Relaxed structures: GaAlN2

In GaAlN2, every Ga atom was replaced by B, Sc or In. Each began in the structure of GaAlN2, and the atoms and the lattice relaxed within its symmetry.

InAlN2 (P3m1), held on the lattice of GaAlN2, relaxed in PBEsol (VASP):
{"group": "P3m1", "cell": {"a": 3.146, "c": 5.096}, "sites": [["Al", "1a", 0, 0, 0.4982], ["In", "1c", "2/3", "1/3", 0.0073], ["N", "1a", 0, 0, 0.8454], ["N", "1c", "2/3", "1/3", 0.4091]]}
